Relaxed structures: Hf3ZrO8

One point defect at a time was put into Hf3ZrO8: O vacancy (site 2 of 8); O vacancy (site 7 of 8); Hf vacancy (site 1 of 3). The perfect cell has 24 atoms. Its lattice was held, and the atoms relaxed.

A neutral O vacancy (site 2 of 8) in Hf3ZrO8 (P1), 24-atom cell, relaxed in PBE:
23
Lattice="-0.0046 5.0702 5.1018 0.0029 5.0827 -5.1142 -5.3003 -5.0756 0.0101" pbc="T T T"
Hf -2.512 3.755 -3.906
Zr -5.135 1.339 -3.84
O -3.337 0.346 -3.157
O -0.72 4.727 -3.148
O -1.46 2.389 -2.599
O -4.082 2.759 -2.621
Hf -2.81 1.348 -1.358
Hf -0.168 3.72 -1.329
O -1.963 -0.326 -0.6
O -1.869 4.774 -0.574
O -3.882 -2.332 -0.072
O -1.202 2.36 -0.052
O -3.853 2.657 -0.066
O -1.226 7.443 -0.062
Zr -5.146 1.338 1.234
Hf -2.478 3.7 1.214
O -3.366 0.359 1.968
O -0.713 4.716 1.97
O -1.456 2.35 2.507
O -4.084 2.744 2.493
Hf -2.836 1.35 3.79
Hf -0.179 3.696 3.774
O -4.564 0.297 4.529

A neutral O vacancy (site 7 of 8) in Hf3ZrO8 (P1), 24-atom cell, relaxed in PBE:
23
Lattice="-0.0046 5.0702 5.1018 0.0029 5.0827 -5.1142 -5.3003 -5.0756 0.0101" pbc="T T T"
Zr -5.152 1.349 -3.872
Hf -2.491 3.731 -3.914
O -3.403 0.318 -3.127
O -1.456 2.43 -2.61
O -4.109 2.725 -2.607
Hf -2.826 1.366 -1.337
Hf -0.169 3.727 -1.333
O -1.929 -0.322 -0.579
O -4.579 0.345 -0.598
O -1.917 4.729 -0.575
O -3.842 -2.365 -0.062
O -1.217 2.349 -0.065
O -3.851 2.728 -0.061
O -1.218 7.412 -0.077
Zr -5.139 1.359 1.223
Hf -2.48 3.718 1.227
O -3.327 0.329 1.952
O -0.732 4.761 1.988
O -1.439 2.342 2.485
O -4.094 2.716 2.494
Hf -2.799 1.318 3.764
Hf -0.173 3.726 3.807
O -4.572 0.331 4.515

A neutral Hf vacancy (site 1 of 3) in Hf3ZrO8 (P1), 24-atom cell, spin-polarized, relaxed in PBE:
23
Lattice="-0.0046 5.0702 5.1018 0.0029 5.0827 -5.1142 -5.3003 -5.0756 0.0101" pbc="T T T"
Zr -5.148 1.398 -3.822
Hf -2.485 3.661 -3.688
O -0.639 4.718 -3.147
O -1.226 2.362 -2.62
O -4.096 2.768 -2.623
Hf -0.121 3.598 -1.314
Hf -0.147 8.713 -1.314
O -1.891 4.648 -0.796
O -1.928 -0.598 -0.47
O -4.961 0.373 -0.543
O -3.876 -2.243 -0.009
O -1.319 7.425 -0.027
O -1.132 2.429 0.07
O -4.057 2.904 0.068
O -3.269 5.532 1.129
Hf -2.434 3.597 1.159
Zr -5.08 1.39 1.303
O -3.369 0.348 1.994
O -0.808 4.75 2.002
O -1.398 2.287 2.586
O -3.911 2.786 2.567
Hf -2.825 1.378 3.894
O -4.679 0.431 4.406
